Trigonal ZnMoH6 from first principles

ZnMoH6 was built from CuMoF6 (P-1) by replacing Cu by Zn, then replacing F by H.

Method
The geometry is from r2SCAN (VASP, 520 eV cutoff) under symmetry constraints. Single-point runs followed with the hybrid HSE06 (VASP) and RPA@r2SCAN (VASP). Values from PBEsol (VASP) follow a separate relaxation.

Computing times, on virtual CPUs of a shared Intel Xeon server
Method | k-points | One run
r2SCAN (VASP) | 9×9×9 | not given
r2SCAN (GPAW) | 9×9×9 | 4.6 min on 2 CPUs
PBEsol (VASP) | 9×9×9 | not given
HSE06 (VASP) | 5×5×5 | not given
RPA@r2SCAN (VASP) | n/a | not given
PBEsol+DMFT (w2dynamics) | 12×12×12 | not given
One run is the wall time to compute the 8-atom cell from scratch, at fixed geometry with those k-points, plus any analysis of its bands, orbitals and charges, which differs between methods. The RPA's time for a cell covers about twenty starts of its program, on the primitive cell and several k-meshes, which count as one run. DMFT's k-points and times are for primitive cells, which can have fewer atoms, and one run covers its bands and all the iterations of its loop.

The cell's proportions changed by 50% as it relaxed. A machine-learned potential finds that this structure, once disturbed, distorts and gains at least 228 meV per atom. The RPA's numerical error is about 5 meV per atom in a crystal with a clear gap and 15 in one without (40 in a magnetic metal), or at times three times that, so it doesn't resolve smaller differences.

Structure
The crystal is trigonal (R-3m). Its primitive cell in extended XYZ format, in Å:
8
Lattice="1.8137 -1.1012 4.6134 0.0485 1.9234 4.6993 -1.6892 -1.1181 4.6564" pbc="T T T"
H 0.137 -1.158 10.727
H 0.036 0.862 3.242
H -0.764 -0.537 3.222
H 0.937 0.242 10.747
H -0.675 0.234 10.767
H 0.848 -0.53 3.202
Zn 0 0 0
Mo 0.086 -0.148 6.985

Properties
Method | Band gap (eV) | Formation energy (eV/atom) | Volume per atom (Å³)
r2SCAN | 0.46 | 0.456 | 6.19
HSE06 | 1.16 | n/a | n/a
PBEsol | 0.37 | 0.329 | 6.11
RPA@r2SCAN | n/a | 0.542 | n/a

In r2SCAN the gap is indirect; the valence edge is mainly Mo d; the conduction edge is mainly Mo d. Dynamical mean-field theory (PBEsol+DMFT in w2dynamics; U = 3.7 eV and J = 0.53 eV on Mo d) describes the paramagnet at 600 K. Such results depend on U and J. The paramagnet is a semimetal, or has a gap too narrow to survive at this temperature. It has no large unscreened d moment.

Stability
In r2SCAN it is unstable against its elements.